Relaxed structures: HfTi4N

Biaxial strain was applied to HfTi4N in the (010) plane. Positive strain is tensile. Indices refer to the conventional cell of the ordered crystal (C2/c). The atoms and the rest of the lattice relaxed, so that the only stress is the imposed one.

HfTi4N (C2/c), relaxed in PBEsol (VASP):
{"group": "C2/c", "cell": {"a": 13.126, "b": 5.171, "c": 5.632, "beta": 105.38}, "sites": [["Hf", "4e", 0, 0.0996, 0.25], ["N", "4c", 0.25, 0.25, 0], ["Ti", "8f", 0.1017, 0.4107, 0.9444], ["Ti", "8f", 0.2079, 0.0746, 0.6595]]}

HfTi4N (C2/c), +1.2% biaxial strain in the (010) plane, relaxed in r2SCAN (VASP):
{"group": "C2/c", "cell": {"a": 13.426, "b": 5.167, "c": 5.755, "beta": 105.25}, "sites": [["Hf", "4e", 0, 0.0951, 0.25], ["N", "4c", 0.25, 0.25, 0], ["Ti", "8f", 0.1035, 0.4166, 0.9444], ["Ti", "8f", 0.2073, 0.0708, 0.6647]]}

HfTi4N (C2/c), +1.2% biaxial strain in the (010) plane, relaxed in PBEsol (VASP):
{"group": "C2/c", "cell": {"a": 13.282, "b": 5.115, "c": 5.699, "beta": 105.38}, "sites": [["Hf", "4e", 0, 0.096, 0.25], ["N", "4c", 0.25, 0.25, 0], ["Ti", "8f", 0.103, 0.4149, 0.9449], ["Ti", "8f", 0.2072, 0.0727, 0.6629]]}

HfTi4N (C2/c), +2.4% biaxial strain in the (010) plane, relaxed in r2SCAN (VASP):
{"group": "C2/c", "cell": {"a": 13.585, "b": 5.113, "c": 5.823, "beta": 105.25}, "sites": [["Hf", "4e", 0, 0.0917, 0.25], ["N", "4c", 0.25, 0.25, 0], ["Ti", "8f", 0.1048, 0.4207, 0.945], ["Ti", "8f", 0.2067, 0.0687, 0.6685]]}

HfTi4N (C2/c), +2.4% biaxial strain in the (010) plane, relaxed in PBEsol (VASP):
{"group": "C2/c", "cell": {"a": 13.44, "b": 5.06, "c": 5.767, "beta": 105.38}, "sites": [["Hf", "4e", 0, 0.0928, 0.25], ["N", "4c", 0.25, 0.25, 0], ["Ti", "8f", 0.1044, 0.4191, 0.9454], ["Ti", "8f", 0.2066, 0.0704, 0.6665]]}

HfTi4N (C2/c), +3.6% biaxial strain in the (010) plane, relaxed in r2SCAN (VASP):
{"group": "C2/c", "cell": {"a": 13.744, "b": 5.059, "c": 5.891, "beta": 105.25}, "sites": [["Hf", "4e", 0, 0.0885, 0.25], ["N", "4c", 0.25, 0.25, 0], ["Ti", "8f", 0.1062, 0.425, 0.9455], ["Ti", "8f", 0.206, 0.0658, 0.6724]]}

HfTi4N (C2/c), +3.6% biaxial strain in the (010) plane, relaxed in PBEsol (VASP):
{"group": "C2/c", "cell": {"a": 13.597, "b": 5.004, "c": 5.835, "beta": 105.38}, "sites": [["Hf", "4e", 0, 0.0896, 0.25], ["N", "4c", 0.25, 0.25, 0], ["Ti", "8f", 0.1059, 0.4236, 0.9458], ["Ti", "8f", 0.2058, 0.0674, 0.6704]]}

HfTi4N (C2/c), +3.6% biaxial strain in the (010) plane, other dimensions held, relaxed in r2SCAN (VASP):
{"group": "C2/c", "cell": {"a": 13.744, "b": 5.222, "c": 5.891, "beta": 105.25}, "sites": [["Hf", "4e", 0, 0.0938, 0.25], ["N", "4c", 0.25, 0.25, 0], ["Ti", "8f", 0.1056, 0.4165, 0.9442], ["Ti", "8f", 0.2077, 0.0669, 0.6693]]}

HfTi4N (C2/c), +3.6% biaxial strain in the (010) plane, other dimensions held, relaxed in PBEsol (VASP):
{"group": "C2/c", "cell": {"a": 13.597, "b": 5.171, "c": 5.835, "beta": 105.38}, "sites": [["Hf", "4e", 0, 0.0948, 0.25], ["N", "4c", 0.25, 0.25, 0], ["Ti", "8f", 0.1052, 0.4146, 0.9444], ["Ti", "8f", 0.2077, 0.0681, 0.6677]]}
